Relaxed structures: ZrAl3

Films of ZrAl3 with (100) faces were cut to different thicknesses. Each has the bulk's composition, and bare surfaces. The in-plane lattice was held at the bulk's, and all atoms relaxed.

ZrAl3 (I4/mmm), relaxed in PBE (GPAW):
{"group": "I4/mmm", "cell": {"a": 4.015, "c": 17.321}, "sites": [["Al", "4c", 0, 0.5, 0], ["Al", "4d", 0, 0.5, 0.25], ["Al", "4e", 0, 0, 0.3749], ["Zr", "4e", 0, 0, 0.1189]]}

The (100) surface of ZrAl3 (I4/mmm), 4.0 Å film, relaxed in PBE (GPAW):
16
Lattice="17.3206 0 0 0 4.0152 0 0 0 15.0081" pbc="T T F"
Al 8.66 0 5.978
Zr 6.605 2.008 6.302
Zr 10.716 2.008 6.302
Al 0 0 6.717
Al 4.465 0 6.692
Al 12.856 0 6.692
Al 1.803 2.008 6.767
Al 15.518 2.008 6.767
Al 6.858 0 8.241
Al 10.463 0 8.241
Al 4.195 2.008 8.316
Al 8.66 2.008 8.291
Al 13.125 2.008 8.316
Zr 2.056 0 8.706
Zr 15.265 0 8.706
Al 0 2.008 9.03

The (100) surface of ZrAl3 (I4/mmm), 6.0 Å film, relaxed in PBE (GPAW):
24
Lattice="17.3206 0 0 0 4.0152 0 0 0 17.0162" pbc="T T F"
Al 0 0 6.397
Al 8.66 0 6.443
Al 4.338 0 6.541
Al 12.982 0 6.541
Al 2.269 2.008 6.498
Zr 6.564 2.008 6.523
Zr 10.756 2.008 6.523
Al 15.051 2.008 6.498
Zr 2.015 0 8.508
Al 6.54 0 8.508
Al 10.78 0 8.508
Zr 15.306 0 8.508
Al 0 2.008 8.508
Al 4.304 2.008 8.508
Al 8.66 2.008 8.508
Al 13.016 2.008 8.508
Al 4.338 0 10.475
Al 12.982 0 10.475
Al 2.269 2.008 10.519
Zr 6.564 2.008 10.493
Zr 10.756 2.008 10.493
Al 15.051 2.008 10.519
Al 0 0 10.619
Al 8.66 0 10.573

The (100) surface of ZrAl3 (I4/mmm), 8.0 Å film, relaxed in PBE (GPAW):
32
Lattice="17.3206 0 0 0 4.0152 0 0 0 19.0243" pbc="T T F"
Al 8.66 0 6.347
Al 0 0 6.425
Al 2.182 2.008 6.508
Zr 6.517 2.008 6.458
Zr 10.804 2.008 6.458
Al 15.138 2.008 6.508
Al 4.275 0 6.555
Al 13.045 0 6.555
Al 6.523 0 8.427
Al 10.797 0 8.427
Al 8.66 2.008 8.37
Al 4.305 2.008 8.503
Al 13.016 2.008 8.503
Zr 2.003 0 8.581
Zr 15.318 0 8.581
Al 0 2.008 8.573
Zr 6.658 2.008 10.443
Zr 10.663 2.008 10.443
Al 4.356 0 10.521
Al 8.66 0 10.451
Al 12.965 0 10.521
Al 2.137 2.008 10.597
Al 15.184 2.008 10.597
Al 0 0 10.655
Al 6.478 0 12.517
Al 10.843 0 12.517
Al 4.385 2.008 12.469
Al 12.936 2.008 12.469
Zr 2.143 0 12.566
Zr 15.177 0 12.566
Al 8.66 2.008 12.6
Al 0 2.008 12.677

The (100) surface of ZrAl3 (I4/mmm), 10.0 Å film, relaxed in PBE (GPAW):
40
Lattice="17.3206 0 0 0 4.0152 0 0 0 21.0324" pbc="T T F"
Al 0 0 6.315
Al 8.66 0 6.388
Al 2.206 2.008 6.452
Zr 6.536 2.008 6.506
Zr 10.785 2.008 6.506
Al 15.115 2.008 6.452
Al 4.303 0 6.552
Al 13.018 0 6.552
Al 8.66 2.008 8.427
Zr 2.013 0 8.52
Al 6.502 0 8.468
Al 10.819 0 8.468
Zr 15.308 0 8.52
Al 0 2.008 8.451
Al 4.313 2.008 8.508
Al 13.007 2.008 8.508
Al 0 0 10.516
Al 4.351 0 10.516
Al 8.66 0 10.516
Al 12.97 0 10.516
Al 2.166 2.008 10.516
Zr 6.644 2.008 10.516
Zr 10.677 2.008 10.516
Al 15.155 2.008 10.516
Zr 2.013 0 12.513
Zr 15.308 0 12.513
Al 4.313 2.008 12.525
Al 13.007 2.008 12.525
Al 6.502 0 12.564
Al 10.819 0 12.564
Al 0 2.008 12.581
Al 8.66 2.008 12.606
Al 4.303 0 14.481
Al 13.018 0 14.481
Zr 6.536 2.008 14.527
Zr 10.785 2.008 14.527
Al 8.66 0 14.644
Al 2.206 2.008 14.581
Al 15.115 2.008 14.581
Al 0 0 14.717
